Relaxed structures: CoCu

The amount of Fe in CoCu was varied, by putting it in place of one Co atom (site 5 of 7) in cells of 42 and 14 atoms. In each cell the atoms and the lattice relaxed.

CoCu (P3m1), spin-polarized, relaxed in PBEsol:
{"group": "P3m1", "cell": {"a": 2.473, "c": 28.707}, "sites": [["Co", "1a", 0, 0, 0.2512], ["Co", "1a", 0, 0, 0.3956], ["Co", "1a", 0, 0, 0.5403], ["Co", "1a", 0, 0, 0.6761], ["Co", "1a", 0, 0, 0.8214], ["Co", "1c", "2/3", "1/3", 0.6083], ["Co", "1c", "2/3", "1/3", 0.8879], ["Cu", "1a", 0, 0, 0.1062], ["Cu", "1a", 0, 0, 0.9605], ["Cu", "1c", "2/3", "1/3", 0.0334], ["Cu", "1c", "2/3", "1/3", 0.1792], ["Cu", "1c", "2/3", "1/3", 0.3234], ["Cu", "1c", "2/3", "1/3", 0.4678], ["Cu", "1c", "2/3", "1/3", 0.7486]]}

Fe substituting for Co (site 5 of 7) in CoCu (P3m1), 4.76% Fe, spin-polarized, relaxed in PBEsol:
{"group": "P31m", "cell": {"a": 4.282, "c": 28.779}, "sites": [["Co", "1a", 0, 0, 0.251], ["Co", "1a", 0, 0, 0.3952], ["Co", "1a", 0, 0, 0.54], ["Co", "1a", 0, 0, 0.8219], ["Co", "2b", "1/3", "2/3", 0.251], ["Co", "2b", "1/3", "2/3", 0.3952], ["Co", "2b", "1/3", "2/3", 0.5395], ["Co", "2b", "1/3", "2/3", 0.6761], ["Co", "2b", "1/3", "2/3", 0.822], ["Co", "3c", 0, 0.6652, 0.6075], ["Co", "3c", 0, 0.6667, 0.8884], ["Cu", "1a", 0, 0, 0.1064], ["Cu", "1a", 0, 0, 0.9609], ["Cu", "2b", "1/3", "2/3", 0.1064], ["Cu", "2b", "1/3", "2/3", 0.9609], ["Cu", "3c", 0, 0.665, 0.7493], ["Cu", "3c", 0, 0.6666, 0.1792], ["Cu", "3c", 0, 0.6666, 0.3231], ["Cu", "3c", 0, 0.6667, 0.0336], ["Cu", "3c", 0, 0.6669, 0.4672], ["Fe", "1a", 0, 0, 0.6773]]}

Fe substituting for Co (site 5 of 7) in CoCu (P3m1), 14.3% Fe, spin-polarized, relaxed in PBEsol:
14
Lattice="2.4736 0 0 -1.2368 2.1422 0 0 0 28.8423" pbc="T T T"
Cu 0 1.428 0.981
Cu 1.237 0.714 3.071
Cu 0 1.428 5.165
Co 1.237 0.714 7.233
Cu 0 1.428 9.306
Co 1.237 0.714 11.379
Cu 0 1.428 13.451
Co 1.237 0.714 15.538
Co 0 1.428 17.476
Fe 1.237 0.714 19.535
Cu 0 1.428 21.643
Co 1.237 0.714 23.737
Co 0 1.428 25.649
Cu 1.237 0.714 27.733
